Relaxed structures: NiO

In NiO, one Ni atom in 16 was replaced by Cu or Sb. All runs used one cell of 32 atoms, in which the atoms and the lattice relaxed.

Sb substituting for Ni in NiO (I4/mmm), 1 in 16, spin-polarized, not the ground state, relaxed in rev-vdW-DF2 (VASP):
{"group": "Im-3m", "cell": {"a": 8.473}, "sites": [["Ni", "6b", 0, 0, 0.5], ["Ni", "24h", 0, 0.2565, 0.2565], ["O", "8c", 0.25, 0.25, 0.25], ["O", "12d", 0, 0.25, 0.5], ["O", "12e", 0, 0, 0.2446], ["Sb", "2a", 0, 0, 0]]}
